Relaxed structures: Cd8Se7Te

One point defect at a time was put into Cd8Se7Te: Se vacancy (site 2 of 5); Se-on-Cd antisite (site 5 of 6). The perfect cell has 32 atoms. Its lattice was held, and the atoms relaxed.

Cd8Se7Te (Pm), relaxed in HSE06:
{"group": "Pm", "cell": {"a": 7.151, "b": 8.77, "c": 7.589, "beta": 90.01}, "sites": [["Cd", "1a", 0.0014, 0, 0.1664], ["Cd", "1a", 0.5046, 0, 0.8377], ["Cd", "1b", 0.504, 0.5, 0.8155], ["Cd", "1b", 0.9777, 0.5, 0.1661], ["Cd", "2c", 0.0026, 0.2488, 0.667], ["Cd", "2c", 0.5037, 0.2392, 0.3401], ["Se", "1a", 0.3748, 0, 0.1658], ["Se", "1a", 0.8782, 0, 0.8343], ["Se", "1b", 0.8764, 0.5, 0.827], ["Se", "2c", 0.3763, 0.2451, 0.6681], ["Se", "2c", 0.8759, 0.2465, 0.3357], ["Te", "1b", 0.3729, 0.5, 0.1652]]}

Cd8Se7Te (Pm), relaxed in PBEsol:
{"group": "Pm", "cell": {"a": 7.081, "b": 8.678, "c": 7.507, "beta": 90.01}, "sites": [["Cd", "1a", 0.0014, 0, 0.1663], ["Cd", "1a", 0.5053, 0, 0.838], ["Cd", "1b", 0.5039, 0.5, 0.8151], ["Cd", "1b", 0.9773, 0.5, 0.166], ["Cd", "2c", 0.0028, 0.2489, 0.667], ["Cd", "2c", 0.5038, 0.2393, 0.3403], ["Se", "1a", 0.3745, 0, 0.1658], ["Se", "1a", 0.8785, 0, 0.834], ["Se", "1b", 0.8763, 0.5, 0.8268], ["Se", "2c", 0.3762, 0.2448, 0.6684], ["Se", "2c", 0.8758, 0.2464, 0.3358], ["Te", "1b", 0.3725, 0.5, 0.1651]]}

A neutral Se vacancy (site 2 of 5) in Cd8Se7Te (Pm), 32-atom cell, relaxed in HSE06:
31
Lattice="-7.15 0 -7.5887 7.1514 0 -7.59 7.1507 -8.7696 -0.0006" pbc="T T T"
Cd 6.862 -8.584 -14.35
Te 2.654 -4.381 -13.91
Se 6.225 -6.573 -12.624
Cd 3.472 -2.043 -12.573
Cd 3.539 -6.669 -12.505
Cd 0.162 -2.127 -10.191
Cd 7.237 -6.693 -10.118
Se 9.932 -6.657 -10.076
Se 2.482 -6.643 -10.057
Se 2.857 -1.967 -10.005
Se -0.854 -4.353 -8.958
Cd 3.488 -4.367 -9.035
Se 6.213 -4.506 -8.864
Cd 3.588 -8.696 -8.778
Se -0.888 -0.044 -8.831
Cd 11.443 -8.497 -8.692
Se 2.473 -8.752 -6.381
Se 9.941 -8.739 -6.397
Cd -0.201 -4.36 -6.375
Cd 7.257 -8.711 -6.334
Te 2.652 -4.372 -6.322
Cd 6.972 -4.417 -6.226
Se -0.947 -2.114 -5.091
Se 6.324 -2.049 -5.149
Cd 3.565 -6.714 -5.043
Cd 3.667 -2.078 -5.036
Se 6.246 -6.677 -4.907
Cd 0.166 -2.721 -2.816
Se 2.697 -2.134 -2.538
Cd 6.858 -6.895 -2.182
Cd 3.629 -4.368 -1.4

A neutral Se vacancy (site 2 of 5) in Cd8Se7Te (Pm), 32-atom cell, relaxed in PBEsol:
31
Lattice="-7.0805 0 -7.5061 7.082 0 -7.5075 7.0813 -8.6778 -0.0007" pbc="T T T"
Cd 6.767 -8.471 -14.263
Te 2.627 -4.34 -13.761
Se 6.167 -6.509 -12.491
Cd 3.506 -6.604 -12.361
Cd 3.426 -2.019 -12.434
Cd 0.174 -2.102 -10.094
Cd 7.179 -6.627 -10.01
Se 9.851 -6.597 -9.964
Se 2.427 -6.574 -9.947
Se 2.848 -1.919 -9.876
Se -0.83 -4.312 -8.873
Cd 3.442 -4.323 -8.943
Se 6.14 -4.477 -8.758
Cd 3.555 -8.591 -8.676
Se -0.879 -0.05 -8.735
Cd 11.36 -8.405 -8.598
Se 2.416 -8.661 -6.315
Se 9.857 -8.653 -6.342
Cd 7.197 -8.608 -6.264
Cd -0.204 -4.305 -6.301
Te 2.626 -4.325 -6.249
Cd 6.896 -4.376 -6.146
Se 6.28 -2.004 -5.111
Cd 3.535 -6.655 -4.999
Se -0.95 -2.076 -5.039
Cd 3.647 -2.058 -4.972
Se 6.19 -6.612 -4.824
Cd 0.164 -2.708 -2.787
Se 2.674 -2.102 -2.505
Cd 6.762 -6.872 -2.107
Cd 3.606 -4.317 -1.39

A neutral Se vacancy (site 2 of 5) in Cd8Se7Te (Pm), 32-atom cell, relaxed in r2SCAN:
31
Lattice="-7.1413 0 -7.5752 7.1429 0 -7.5767 7.1421 -8.7558 -0.0007" pbc="T T T"
Cd 6.835 -8.557 -14.379
Te 2.649 -4.376 -13.885
Se 6.223 -6.567 -12.606
Cd 3.461 -2.034 -12.552
Cd 3.539 -6.662 -12.475
Cd 0.173 -2.123 -10.183
Cd 7.237 -6.69 -10.104
Se 9.929 -6.651 -10.053
Se 2.46 -6.635 -10.038
Se 2.867 -1.947 -9.977
Se -0.843 -4.352 -8.955
Cd 3.475 -4.362 -9.025
Cd 3.588 -8.671 -8.755
Se 6.199 -4.512 -8.843
Se -0.886 -0.05 -8.814
Cd 11.452 -8.485 -8.678
Se 2.449 -8.736 -6.372
Se 9.938 -8.725 -6.396
Cd -0.208 -4.345 -6.364
Cd 7.258 -8.687 -6.322
Te 2.649 -4.362 -6.306
Cd 6.954 -4.414 -6.202
Se 6.326 -2.029 -5.15
Se -0.951 -2.097 -5.081
Cd 3.562 -6.711 -5.037
Cd 3.671 -2.07 -5.019
Se 6.24 -6.672 -4.878
Cd 0.164 -2.732 -2.813
Se 2.689 -2.119 -2.528
Cd 6.829 -6.927 -2.141
Cd 3.632 -4.354 -1.403

A neutral Se-on-Cd antisite (site 5 of 6) in Cd8Se7Te (Pm), 32-atom cell, relaxed in HSE06:
32
Lattice="-7.15 0 -7.5887 7.1514 0 -7.59 7.1507 -8.7696 -0.0006" pbc="T T T"
Te 2.714 -4.434 -13.919
Cd -0.003 0 -13.902
Cd 3.709 -6.755 -12.642
Se 6.358 -6.567 -12.612
Cd 3.495 -2.112 -12.587
Se 2.74 -6.594 -10.151
Cd 7.246 -6.554 -10.096
Se 9.886 -6.649 -10.066
Cd 0.095 -2.215 -10.095
Se 2.735 -2.12 -10.065
Cd 3.614 -4.381 -8.989
Se -0.864 -4.403 -8.921
Se 6.286 -4.367 -8.922
Se -0.943 0 -8.93
Cd -3.625 0 -8.846
Cd 3.68 0 -8.7
Cd -0.085 -4.377 -6.376
Cd 7.066 -4.393 -6.377
Te 2.714 -4.336 -6.33
Se -4.5 0 -6.339
Se -0.784 0 -6.33
Se 2.731 0 -6.306
Cd 3.709 -2.015 -5.053
Cd 3.494 -6.658 -4.998
Se 6.178 -6.582 -5.015
Se -0.972 -2.188 -5.014
Se 6.357 -2.203 -5.022
Se 2.739 -2.176 -2.561
Cd 7.25 -6.603 -2.516
Cd 0.1 -2.166 -2.515
Cd 3.613 -4.388 -1.399
Se -0.804 0 -1.273

A neutral Se-on-Cd antisite (site 5 of 6) in Cd8Se7Te (Pm), 32-atom cell, relaxed in PBEsol:
32
Lattice="-7.0805 0 -7.5061 7.082 0 -7.5075 7.0813 -8.6778 -0.0007" pbc="T T T"
Te 2.691 -4.397 -13.764
Cd 0.021 0 -13.756
Cd 3.678 -6.707 -12.517
Se 6.297 -6.509 -12.474
Cd 3.464 -2.098 -12.442
Se 2.718 -6.525 -10.05
Cd 7.185 -6.483 -9.983
Cd 0.104 -2.195 -9.983
Se 9.797 -6.591 -9.944
Se 2.716 -2.086 -9.943
Cd 3.575 -4.337 -8.892
Se -0.86 -4.359 -8.829
Se 6.221 -4.319 -8.829
Cd -3.596 0 -8.752
Se -0.941 0 -8.85
Cd 3.656 0 -8.572
Cd -0.083 -4.34 -6.309
Te 2.691 -4.281 -6.257
Cd 6.999 -4.338 -6.31
Se -4.437 0 -6.265
Se -0.784 0 -6.271
Se 2.614 0 -6.235
Se 6.115 -6.483 -4.955
Se -0.966 -2.195 -4.954
Se 6.296 -2.169 -4.967
Cd 3.677 -1.971 -5.01
Cd 3.463 -6.58 -4.935
Cd 7.184 -6.531 -2.496
Se 2.717 -2.152 -2.543
Cd 0.103 -2.147 -2.495
Cd 3.574 -4.341 -1.386
Se -0.794 0 -1.259

A neutral Se-on-Cd antisite (site 5 of 6) in Cd8Se7Te (Pm), 32-atom cell, relaxed in r2SCAN:
32
Lattice="-7.1413 0 -7.5752 7.1429 0 -7.5767 7.1421 -8.7558 -0.0007" pbc="T T T"
Te 2.713 -4.43 -13.895
Cd -0.012 0 -13.878
Cd 3.708 -6.752 -12.621
Se 6.351 -6.558 -12.584
Cd 3.491 -2.106 -12.567
Se 2.741 -6.585 -10.133
Cd 7.246 -6.542 -10.073
Cd 0.104 -2.214 -10.073
Se 9.88 -6.647 -10.046
Se 2.737 -2.109 -10.045
Cd 3.61 -4.372 -8.978
Se -0.863 -4.398 -8.909
Se 6.279 -4.358 -8.909
Se -0.946 0 -8.929
Cd -3.626 0 -8.822
Cd 3.682 0 -8.671
Cd -0.085 -4.374 -6.367
Cd 7.057 -4.382 -6.368
Te 2.713 -4.326 -6.319
Se -4.507 0 -6.326
Se -0.791 0 -6.325
Se 2.701 0 -6.293
Cd 3.491 -6.65 -4.991
Se 6.17 -6.553 -5
Se -0.972 -2.203 -4.999
Se 6.351 -2.198 -5.009
Cd 3.707 -2.003 -5.045
Se 2.74 -2.171 -2.558
Cd 7.247 -6.592 -2.515
Cd 0.105 -2.164 -2.514
Cd 3.609 -4.384 -1.402
Se -0.801 0 -1.274
